Crystal record: Fe2Te3 (R-3)

This crystal was built from Ti2Te3 (R-3) by replacing Ti by Fe.

Structure relaxed by PBEsol in our DFT code. Also run on that structure: the hybrid HSE06 (our DFT code). Relaxed separately: the machine-learned potential SevenNet-0 and r2SCAN (VASP).

Computing times, on virtual CPUs of a shared AMD EPYC server
Method | k-points | One run
PBEsol (our DFT code) | 6×6×6 | 1.7 min on 1 CPU
r2SCAN (VASP) | 6×6×6 | not given
MS-B86bl (VASP) | 6×6×6 | not given
HSE06 (our DFT code) | 6×6×6 | 83 s on 16 CPUs
SevenNet-0 | n/a | under 1 s on 1 CPU
PBEsol+DMFT (w2dynamics) | 6×6×6 | not given
One run is the wall time to compute the 10-atom cell from scratch, at fixed geometry with those k-points, plus any analysis of its bands, orbitals and charges, which differs between methods. DMFT's k-points and times are for primitive cells, which can have fewer atoms, and one run covers its bands and all the iterations of its loop.

HSE06 tends to make a metal's bands too wide and its moments too large, so a GGA is often nearer to measurement. The density of states is a broadened average over interpolated bands, and can be 20% or more from the value at the Fermi level itself. Bulk Fe2Te3 was computed with parallel spins. At its relaxed geometry under PBEsol, the lower of two antiparallel starts ends about 15 meV per magnetic atom higher, and no other order was tried.

The crystal is trigonal (R-3). Its primitive cell in POSCAR format:
Fe2Te3
1.0
-3.3044 5.2638 1.9078
3.3044 5.2638 1.9078
0 5.2638 -3.8156
Fe Te
4 6
Direct
0 0 0
0.5 0.5 0.5
0.8394 0.8394 0.8394
0.1606 0.1606 0.1606
0.4314 0.7392 0.0849
0.5686 0.2608 0.9151
0.7392 0.0849 0.4314
0.2608 0.9151 0.5686
0.0849 0.4314 0.7392
0.9151 0.5686 0.2608

Property | Method and value
Formation energy (eV/atom) | PBEsol gives −0.100, SevenNet-0 gives −0.117
Spin moment per atom (μB) | PBEsol gives 0.43, HSE06 gives 0.71, r2SCAN gives 0.93
Volume per atom (Å³) | PBEsol gives 19.91, SevenNet-0 gives 20.76
Bulk modulus (GPa) | SevenNet-0 gives 78
Density of states at E_F (states/eV per atom) | PBEsol gives 0.91, HSE06 gives 0.31, r2SCAN gives 0.74
Highest phonon at Γ (cm⁻¹) | PBEsol gives 244, SevenNet-0 gives 171

It has no band gap in PBEsol, and the states at the Fermi level are mainly Fe d. It has none in HSE06 either. Dynamical mean-field theory (PBEsol+DMFT in w2dynamics; U = 6.6 eV and J = 0.82 eV on Fe d; a static U of 2 eV on Te p) describes the paramagnet at 600 K. Such results depend on U and J, and some true Mott insulators stay metals. The paramagnet is a metal whose quasiparticles are damped, so its mass enhancement is rough. It has a mass enhancement of 2.0 and unscreened d moments of up to 1.3 μB.

At 0 K, PBEsol finds no imaginary vibration at the zone centre.